Relaxed structures: Mg5ZnO6

One point defect at a time was put into Mg5ZnO6: O vacancy (next to 4 Mg and 2 Zn); O vacancy (next to 5 Mg and 1 Zn); Zn-on-Mg antisite (site 1 of 3). The perfect cell has 24 atoms. Its lattice was held, and the atoms relaxed.

A neutral O vacancy (next to 4 Mg and 2 Zn) in Mg5ZnO6 (C2/m), 24-atom cell, relaxed in PBE (VASP):
23
Lattice="-1.7394 3.0159 4.9208 1.7394 3.0159 -4.9208 -7.8285 1.5079 -0.0004" pbc="T T T"
O -0.072 3.017 -3.783
Mg -1.72 3.014 -2.468
Mg -4.306 4.528 -2.527
Zn -6.88 3.205 -2.317
Zn -6.87 5.805 -2.292
O -3.519 3.027 -1.263
O -0.928 1.517 -1.215
O -0.917 4.517 -1.212
Mg -2.614 1.518 0.006
Mg -5.175 2.975 0.017
Mg -2.632 4.521 -0.002
Mg -5.172 6.075 0.012
Mg -0.123 3.018 0.105
O -6.915 3.029 1.144
O -6.911 6.021 1.149
O -4.336 1.508 1.224
O -1.799 3.028 1.211
O -4.378 4.527 1.187
Mg -6.112 4.521 2.424
Mg -3.422 3.017 2.456
O -5.259 3.008 3.652
O -7.801 4.527 3.703
Mg -1.758 3.015 4.899

A neutral Zn-on-Mg antisite (site 1 of 3) in Mg5ZnO6 (C2/m), 24-atom cell, relaxed in PBE (VASP):
24
Lattice="-1.7394 3.0159 4.9208 1.7394 3.0159 -4.9208 -7.8285 1.5079 -0.0004" pbc="T T T"
O -0.05 3.016 -3.709
Zn 0.87 1.508 -2.46
Mg -1.753 3.017 -2.466
Mg -4.36 4.525 -2.465
O -0.905 1.528 -1.23
O -3.485 3.017 -1.233
O -6.065 4.524 -1.198
O -0.905 4.504 -1.231
Zn 0 0 0
Mg -2.621 1.507 -0.004
Mg -5.206 3.015 0.005
Mg 0 3.016 0
Mg -2.622 4.525 -0.006
Mg -5.207 6.033 0.003
O -4.35 1.509 1.232
O -6.923 3.036 1.23
O -1.763 3.015 1.197
O -4.344 4.522 1.233
O -6.923 6.012 1.23
Zn -0.87 1.508 2.46
Mg -3.469 3.015 2.465
Mg -6.076 4.522 2.465
O -5.218 3.015 3.688
O -7.779 4.523 3.708
